Relaxed structures: MoS2

One point defect at a time was put into a sheet of MoS2: S vacancy; Mo vacancy; S-on-Mo antisite. The perfect cell has 36 atoms. Its lattice was held, and the atoms relaxed.

A neutral S vacancy in a sheet of MoS2, 36-atom cell, relaxed in PBE (GPAW):
35
Lattice="9.5493 5.5133 0 -9.5493 5.5133 0 0 0 16.1307" pbc="T T F"
S 1.592 0.919 6.449
S -1.586 0.939 6.491
S -3.184 3.676 6.527
S -0.014 3.661 6.491
S 3.198 3.661 6.491
S 6.367 3.676 6.527
S -1.592 6.432 6.53
S 1.592 6.432 6.527
S 4.775 6.432 6.53
S -4.78 6.452 6.491
S 0.02 9.184 6.491
S 3.163 9.184 6.491
Mo 0.041 1.814 8.017
Mo 3.142 1.814 8.017
Mo -7.958 4.642 8.017
Mo -3.176 1.838 8.087
Mo -4.802 4.61 8.06
Mo -1.588 4.588 8.087
Mo 1.592 4.562 8.06
Mo 4.771 4.588 8.087
Mo 7.986 4.61 8.06
Mo -3.19 7.351 8.087
Mo 0.004 7.357 8.087
Mo 3.179 7.357 8.087
S -1.512 0.92 9.619
S 0.039 3.606 9.619
S 3.144 3.606 9.619
S -6.407 3.744 9.619
S -3.203 3.687 9.638
S 6.386 3.687 9.638
S -4.854 6.433 9.619
S 1.592 6.41 9.638
S 0.041 9.257 9.619
S -1.592 6.432 9.653
S 4.775 6.432 9.653

A neutral Mo vacancy in a sheet of MoS2, 36-atom cell, relaxed in PBE (GPAW):
35
Lattice="9.5493 5.5133 0 -9.5493 5.5133 0 0 0 16.1307" pbc="T T F"
S -3.136 3.648 6.509
S 3.136 3.648 6.509
S -6.336 3.666 6.505
S 6.336 3.666 6.505
S 0 3.753 6.483
S -7.891 6.393 6.483
S -4.751 6.411 6.505
S 4.751 6.411 6.505
S 7.891 6.393 6.483
S -1.585 6.464 6.505
S 1.585 6.464 6.505
S 0 9.244 6.509
Mo -7.921 4.631 8.065
Mo -4.736 4.572 8.065
Mo -1.542 4.608 8.065
Mo 1.542 4.608 8.065
Mo 4.736 4.572 8.065
Mo 7.921 4.631 8.065
Mo -6.38 7.301 8.065
Mo 6.38 7.301 8.065
Mo -3.183 7.351 8.065
Mo 0 7.396 8.065
Mo 3.183 7.351 8.065
S -3.136 3.648 9.622
S 3.136 3.648 9.622
S -6.336 3.666 9.626
S 6.336 3.666 9.626
S 0 3.753 9.647
S -7.891 6.393 9.647
S -4.751 6.411 9.626
S 4.751 6.411 9.626
S 7.891 6.393 9.647
S -1.585 6.464 9.626
S 1.585 6.464 9.626
S 0 9.244 9.622

A neutral S-on-Mo antisite in a sheet of MoS2, 36-atom cell, relaxed in PBE (GPAW):
36
Lattice="9.5493 5.5133 0 -9.5493 5.5133 0 0 0 16.1307" pbc="T T F"
S -3.179 3.644 6.51
S 3.158 3.664 6.489
S 6.31 3.653 6.492
S -0.055 3.764 6.502
S -7.911 6.345 6.502
S -4.772 6.404 6.49
S 4.725 6.399 6.492
S 7.852 6.374 6.521
S -1.617 6.475 6.494
S 1.566 6.453 6.49
S 3.205 9.15 6.494
S -0.028 9.212 6.51
S 0.639 2.21 8.064
Mo -4.77 4.57 8.064
Mo 1.575 4.646 8.064
Mo 4.736 4.575 8.064
Mo 7.881 4.586 8.064
Mo -1.633 4.653 8.064
Mo -6.333 7.315 8.064
Mo -3.218 7.348 8.064
Mo 3.16 7.327 8.064
Mo 6.318 7.293 8.064
Mo -0.021 7.372 8.064
Mo 1.619 10.047 8.064
S -3.179 3.644 9.618
S 3.158 3.664 9.639
S 6.31 3.653 9.636
S -0.055 3.764 9.626
S -7.911 6.345 9.626
S -4.772 6.404 9.638
S 4.725 6.399 9.636
S 7.852 6.374 9.607
S -1.617 6.475 9.634
S 1.566 6.453 9.638
S 3.205 9.15 9.634
S -0.028 9.212 9.618
